Crystal record: Zr4ZnAg3In4 (Imm2)

This crystal was derived from ZrAuIn (P63mc) by replacing Au by Ag, then replacing 25% of the Ag by Zn in an ordered pattern.

We optimised the atoms and lattice with plane-wave r2SCAN, keeping the symmetry. For comparison we relaxed it with the hybrid HSE06 and PBEsol.

Computing times, on virtual CPUs of a shared AMD EPYC server
Method | k-points | One run
r2SCAN | 8×8×8 | 2.8 min on 2 CPUs
PBEsol | 8×8×8 | 2.7 min on 1 CPU
HSE06 | 8×8×8 | 1.8 min on 16 CPUs
One run is the wall time to compute the 12-atom cell from scratch, at fixed geometry with those k-points, plus any analysis of its bands, orbitals and charges, which differs between methods.

HSE06 tends to make a metal's bands too wide and its moments too large, so a GGA is often nearer to measurement. The density of states is a broadened average over interpolated bands, and can be 20% or more from the value at the Fermi level itself.

{"space_group": "Imm2 (No. 44)", "abc_angstrom": [4.702, 12.712, 8.141], "angles": [90, 90, 90], "sites": [["Zr", "4d", 0, 0.125, 0.0063], ["Zr", "4d", 0, 0.3756, 0.9931], ["In", "4d", 0, 0.2477, 0.6663], ["In", "2a", 0, 0, 0.3312], ["In", "2b", 0, 0.5, 0.3372], ["Zn", "2b", 0.5, 0, 0.167], ["Ag", "2a", 0, 0, 0.6674], ["Ag", "4d", 0, 0.2525, 0.3329]]}

At 0 K, r2SCAN finds a vibration that is very soft or unstable, though PBEsol finds no imaginary vibration at the zone centre. Its r2SCAN energy of mixing from ZrAgIn and ZrZnIn in the P63/mmc structure is +4 meV/atom.

Property | Method and value
Formation energy (eV/atom) | r2SCAN gives −0.269, HSE06 gives −0.257, PBEsol gives −0.261
Volume per atom (Å³) | r2SCAN gives 20.28, HSE06 gives 20.36, PBEsol gives 19.67
Bulk modulus (GPa) | PBEsol gives 109
Density of states within 0.4 eV of E_F (states/eV per atom) | r2SCAN gives 0.61, HSE06 gives 0.51, PBEsol gives 0.64
Shear modulus (GPa) | PBEsol gives 56
Debye temperature from elasticity (K) | PBEsol gives 315

It has no band gap in r2SCAN, and the states at the Fermi level are mainly Zr d. It has none in HSE06 either.